Relaxed structures: HfZr2B6

One point defect at a time was put into HfZr2B6: B vacancy; Zr vacancy. The perfect cell has 27 atoms. Its lattice was held, and the atoms relaxed.

HfZr2B6 (P-31m), relaxed in r2SCAN:
{"group": "P-31m", "cell": {"a": 5.469, "c": 3.526}, "sites": [["B", "6k", 0, 0.332, 0.4997], ["Hf", "1a", 0, 0, 0], ["Zr", "2c", "1/3", "2/3", 0]]}

HfZr2B6 (P-31m), relaxed in PBEsol:
{"group": "P-31m", "cell": {"a": 5.449, "c": 3.486}, "sites": [["B", "6k", 0, 0.3322, 0.4998], ["Hf", "1a", 0, 0, 0], ["Zr", "2c", "1/3", "2/3", 0]]}

A neutral B vacancy in HfZr2B6 (P-31m), 27-atom cell, relaxed in r2SCAN:
26
Lattice="2.7345 -4.7362 -3.5264 -5.4689 0 -3.5264 2.7345 4.7362 -3.5264" pbc="T T T"
Hf 0.002 0 -10.558
B -0.913 -1.585 -8.816
B -0.913 1.585 -8.816
Hf -0.007 0 -7.074
Zr -0.002 -3.163 -7.03
Zr -0.002 3.163 -7.03
B 1.842 -3.165 -5.291
B -1.88 -3.071 -5.278
B -0.918 -1.565 -5.29
B 0.905 -1.576 -5.298
B -3.654 0 -5.256
B -1.802 0 -5.288
B 1.814 0 -5.326
B 3.654 0 -5.299
B -0.918 1.565 -5.29
B 0.905 1.576 -5.298
B -1.88 3.071 -5.278
B 1.842 3.165 -5.291
Zr 0.001 -3.159 -3.551
Zr 0.001 3.159 -3.551
Zr 2.732 -1.576 -3.523
Hf 0.005 0 -3.524
Zr 2.732 1.576 -3.523
B 0.902 -1.588 -1.765
B -1.695 0 -1.754
B 0.902 1.588 -1.765

A neutral B vacancy in HfZr2B6 (P-31m), 27-atom cell, relaxed in PBEsol:
26
Lattice="2.7246 -4.7192 -3.486 -5.4492 0 -3.486 2.7246 4.7192 -3.486" pbc="T T T"
Hf 0.003 0 -10.436
B -0.911 -1.577 -8.716
B -0.911 1.577 -8.716
Hf -0.006 0 -6.993
Zr -0.002 -3.151 -6.95
Zr -0.002 3.151 -6.95
B 1.809 0 -5.264
B 1.832 -3.151 -5.231
B -1.871 -3.063 -5.217
B -0.912 -1.562 -5.23
B 0.903 -1.571 -5.238
B -3.64 0 -5.198
B -1.798 0 -5.227
B 3.639 0 -5.239
B -0.912 1.562 -5.23
B 0.903 1.571 -5.238
B -1.871 3.063 -5.217
B 1.832 3.151 -5.231
Zr 0.001 -3.147 -3.51
Zr 2.722 -1.57 -3.483
Hf 0.005 0 -3.485
Zr 2.722 1.57 -3.483
Zr 0.001 3.147 -3.51
B 0.9 -1.581 -1.744
B -1.696 0 -1.734
B 0.9 1.581 -1.744

A neutral Zr vacancy in HfZr2B6 (P-31m), 27-atom cell, relaxed in r2SCAN:
{"group": "R32", "cell": {"a": 9.472, "c": 10.579}, "sites": [["B", "18f", 0.1092, 0.5553, 0.1664], ["B", "18f", 0.1097, 0.889, 0.1682], ["B", "18f", 0.1098, 0.8886, 0.8333], ["Hf", "9d", 0, 0.6692, 0], ["Zr", "6c", 0, 0, 0.3345], ["Zr", "9d", 0, 0.3307, 0]]}

A neutral Zr vacancy in HfZr2B6 (P-31m), 27-atom cell, relaxed in PBEsol:
{"group": "R32", "cell": {"a": 9.438, "c": 10.458}, "sites": [["B", "18f", 0.1093, 0.5552, 0.6664], ["B", "18f", 0.1099, 0.889, 0.6682], ["B", "18f", 0.1101, 0.8886, 0.3332], ["Hf", "9e", 0, 0.6689, 0.5], ["Zr", "6c", 0, 0, 0.1656], ["Zr", "9e", 0, 0.331, 0.5]]}
